Relaxed structures: YSc2In2N5

Biaxial strain was applied to YSc2In2N5 in the (001) plane. Positive strain is tensile. Indices refer to the conventional cell of the ordered crystal (Imm2). The atoms and the rest of the lattice relaxed, so that the only stress is the imposed one.

YSc2In2N5 (Imm2), relaxed in r2SCAN:
{"group": "Imm2", "cell": {"a": 3.285, "b": 4.681, "c": 16.345}, "sites": [["In", "2a", 0, 0, 0.1988], ["In", "2a", 0, 0, 0.9996], ["N", "2b", 0, 0.5, 0.0003], ["N", "2b", 0, 0.5, 0.1923], ["N", "2b", 0, 0.5, 0.4014], ["N", "2b", 0, 0.5, 0.6006], ["N", "2b", 0, 0.5, 0.8077], ["Sc", "2a", 0, 0, 0.4031], ["Sc", "2a", 0, 0, 0.5972], ["Y", "2a", 0, 0, 0.799]]}

YSc2In2N5 (Imm2), -2% biaxial strain in the (001) plane, relaxed in r2SCAN:
{"group": "Imm2", "cell": {"a": 3.219, "b": 4.587, "c": 16.54}, "sites": [["In", "2a", 0, 0, 0.1985], ["In", "2a", 0, 0, 0.9994], ["N", "2b", 0, 0.5, 0.0006], ["N", "2b", 0, 0.5, 0.1921], ["N", "2b", 0, 0.5, 0.4014], ["N", "2b", 0, 0.5, 0.6004], ["N", "2b", 0, 0.5, 0.8083], ["Sc", "2a", 0, 0, 0.4034], ["Sc", "2a", 0, 0, 0.5971], ["Y", "2a", 0, 0, 0.7988]]}

YSc2In2N5 (Imm2), -2% biaxial strain in the (001) plane, relaxed in LDA:
{"group": "Imm2", "cell": {"a": 3.179, "b": 4.523, "c": 16.323}, "sites": [["In", "2a", 0, 0, 0.199], ["In", "2a", 0, 0, 0.999], ["N", "2b", 0, 0.5, 0.0008], ["N", "2b", 0, 0.5, 0.1919], ["N", "2b", 0, 0.5, 0.4006], ["N", "2b", 0, 0.5, 0.6005], ["N", "2b", 0, 0.5, 0.8098], ["Sc", "2a", 0, 0, 0.4034], ["Sc", "2a", 0, 0, 0.5966], ["Y", "2a", 0, 0, 0.7984]]}

YSc2In2N5 (Imm2), -1% biaxial strain in the (001) plane, relaxed in r2SCAN:
{"group": "Imm2", "cell": {"a": 3.252, "b": 4.634, "c": 16.438}, "sites": [["In", "2a", 0, 0, 0.1987], ["In", "2a", 0, 0, 0.9995], ["N", "2b", 0, 0.5, 0.0004], ["N", "2b", 0, 0.5, 0.1922], ["N", "2b", 0, 0.5, 0.4014], ["N", "2b", 0, 0.5, 0.6005], ["N", "2b", 0, 0.5, 0.808], ["Sc", "2a", 0, 0, 0.4033], ["Sc", "2a", 0, 0, 0.5972], ["Y", "2a", 0, 0, 0.7989]]}

YSc2In2N5 (Imm2), -1% biaxial strain in the (001) plane, relaxed in LDA:
{"group": "Imm2", "cell": {"a": 3.212, "b": 4.569, "c": 16.215}, "sites": [["In", "2a", 0, 0, 0.1992], ["In", "2a", 0, 0, 0.9991], ["N", "2b", 0, 0.5, 0.0007], ["N", "2b", 0, 0.5, 0.192], ["N", "2b", 0, 0.5, 0.4007], ["N", "2b", 0, 0.5, 0.6006], ["N", "2b", 0, 0.5, 0.8094], ["Sc", "2a", 0, 0, 0.4032], ["Sc", "2a", 0, 0, 0.5967], ["Y", "2a", 0, 0, 0.7986]]}

YSc2In2N5 (Imm2), +1% biaxial strain in the (001) plane, relaxed in r2SCAN:
{"group": "Imm2", "cell": {"a": 3.318, "b": 4.727, "c": 16.259}, "sites": [["In", "2a", 0, 0, 0.199], ["In", "2a", 0, 0, 0.9996], ["N", "2b", 0, 0.5, 0.0002], ["N", "2b", 0, 0.5, 0.1924], ["N", "2b", 0, 0.5, 0.4014], ["N", "2b", 0, 0.5, 0.6006], ["N", "2b", 0, 0.5, 0.8075], ["Sc", "2a", 0, 0, 0.4029], ["Sc", "2a", 0, 0, 0.5972], ["Y", "2a", 0, 0, 0.7991]]}

YSc2In2N5 (Imm2), +1% biaxial strain in the (001) plane, relaxed in LDA:
{"group": "Imm2", "cell": {"a": 3.277, "b": 4.661, "c": 16.022}, "sites": [["In", "2a", 0, 0, 0.1995], ["In", "2a", 0, 0, 0.9993], ["N", "2b", 0, 0.5, 0.0004], ["N", "2b", 0, 0.5, 0.1921], ["N", "2b", 0, 0.5, 0.4007], ["N", "2b", 0, 0.5, 0.6008], ["N", "2b", 0, 0.5, 0.8089], ["Sc", "2a", 0, 0, 0.4028], ["Sc", "2a", 0, 0, 0.5967], ["Y", "2a", 0, 0, 0.7988]]}

YSc2In2N5 (Imm2), +2% biaxial strain in the (001) plane, relaxed in r2SCAN:
{"group": "Imm2", "cell": {"a": 3.351, "b": 4.774, "c": 16.181}, "sites": [["In", "2a", 0, 0, 0.1991], ["In", "2a", 0, 0, 0.9997], ["N", "2b", 0, 0.5, 0.0001], ["N", "2b", 0, 0.5, 0.1925], ["N", "2b", 0, 0.5, 0.4014], ["N", "2b", 0, 0.5, 0.6007], ["N", "2b", 0, 0.5, 0.8074], ["Sc", "2a", 0, 0, 0.4027], ["Sc", "2a", 0, 0, 0.5972], ["Y", "2a", 0, 0, 0.7992]]}

YSc2In2N5 (Imm2), +2% biaxial strain in the (001) plane, relaxed in LDA:
{"group": "Imm2", "cell": {"a": 3.309, "b": 4.708, "c": 15.937}, "sites": [["In", "2a", 0, 0, 0.1996], ["In", "2a", 0, 0, 0.9994], ["N", "2b", 0, 0.5, 0.0004], ["N", "2b", 0, 0.5, 0.1923], ["N", "2b", 0, 0.5, 0.4007], ["N", "2b", 0, 0.5, 0.6009], ["N", "2b", 0, 0.5, 0.8087], ["Sc", "2a", 0, 0, 0.4025], ["Sc", "2a", 0, 0, 0.5967], ["Y", "2a", 0, 0, 0.7988]]}

YSc2In2N5 (Imm2), +2% biaxial strain in the (001) plane, other dimensions held, relaxed in r2SCAN:
{"group": "Imm2", "cell": {"a": 3.351, "b": 4.774, "c": 16.345}, "sites": [["In", "2a", 0, 0, 0.1988], ["In", "2a", 0, 0, 0.9995], ["N", "2b", 0, 0.5, 0.0002], ["N", "2b", 0, 0.5, 0.1925], ["N", "2b", 0, 0.5, 0.4014], ["N", "2b", 0, 0.5, 0.6007], ["N", "2b", 0, 0.5, 0.8076], ["Sc", "2a", 0, 0, 0.4028], ["Sc", "2a", 0, 0, 0.5973], ["Y", "2a", 0, 0, 0.7992]]}

YSc2In2N5 (Imm2), +2% biaxial strain in the (001) plane, other dimensions held, relaxed in LDA:
{"group": "Imm2", "cell": {"a": 3.309, "b": 4.708, "c": 16.114}, "sites": [["In", "2a", 0, 0, 0.1993], ["In", "2a", 0, 0, 0.9992], ["N", "2b", 0, 0.5, 0.0005], ["N", "2b", 0, 0.5, 0.1923], ["N", "2b", 0, 0.5, 0.4007], ["N", "2b", 0, 0.5, 0.6008], ["N", "2b", 0, 0.5, 0.809], ["Sc", "2a", 0, 0, 0.4026], ["Sc", "2a", 0, 0, 0.5968], ["Y", "2a", 0, 0, 0.7989]]}
